Co2Cu2Si (Ccc2)

The starting structure is that of Pd2Cu2P (Ccc2), with Cu replaced by Co, Pd replaced by Cu, and P replaced by Si.

Method
VASP relaxed the atoms and the lattice in PBE, with PBE PAW potentials (Si, Co, Cu), a 520 eV cutoff, Gaussian smearing of 0.1 eV and 6×6×5 k-points along the computed cell's own vectors. The spins are collinear and spin–orbit coupling is left out, so no moment has an orbital part. An atom's moment is the part within a sphere round it, so the atoms' moments needn't add up to the cell's. In a test, such moments on V to Ni lay typically 0.2 to 0.4 μB from measured ordered moments. In a test, a search of spin orders like the one below ended with antiparallel spins for three in four known antiferromagnets, and with parallel ones for seven in eight ferromagnets.

Computing times, on virtual CPUs of a shared server
Method | k-points | Work | Runs | Total CPU time
PBE (VASP) | 6×6×5 | 1 cell of 10 atoms, relaxed | 6 | 1.8 h
A total includes any relaxation, mostly from another method's geometry, and further runs for band edges, spin states, other properties or references, whose cells and meshes can differ.

A machine-learned potential finds that the relaxed structure, once disturbed, distorts and gains about 54 meV per atom or more. The PBE formation energy is against the pure elements, each relaxed by the same method, and has no fitted corrections. In a test on known compounds, such values lay typically 0.05 eV per atom from measured enthalpies, and over 0.18 in one case of ten.

Results
Property | Method and value
Net spin moment of the 10-atom cell | PBE gives 4.28 μB
Formation energy | PBE gives 0.045 eV/atom
Volume | PBE gives 12.08 Å³ per atom

In PBE the state given has parallel spins, and no gap or one of under 0.1 eV. Its spins started with sizes of 2.5 μB on Co. The crystal was first relaxed from a start with parallel spins, and two other patterns of signs were then tried at that geometry. The first state is the one given. The nearest other had antiparallel spins that cancel, and lay 14 meV per atom of Co above it. An order that wasn't tried may lie lower. The relaxation kept the symmetry of the atoms and their starting spins. Any distortions of under 0.02 Å were then averaged out.

As the formation energy is positive, the crystal is unstable against its elements in this method.

Structure
The crystal is orthorhombic (Ccc2). Its 10-atom cell in POSCAR format:
Co2Cu2Si
1.0
3.325 -3.4915 0
3.325 3.4915 0
0 0 5.2011
Si Co Cu
2 4 4
Direct
0 0.5 0.0234
0.5 0 0.5234
0.8892 0.1997 0.3439
0.1108 0.8003 0.3439
0.1997 0.8892 0.8439
0.8003 0.1108 0.8439
0.744 0.5989 0.6444
0.256 0.4011 0.6444
0.4011 0.256 0.1444
0.5989 0.744 0.1444

Spin moments in μB, in the same order of atoms:
PBE: −0.03 −0.03 1.11 1.11 1.11 1.11 0.00 0.00 0.00 0.00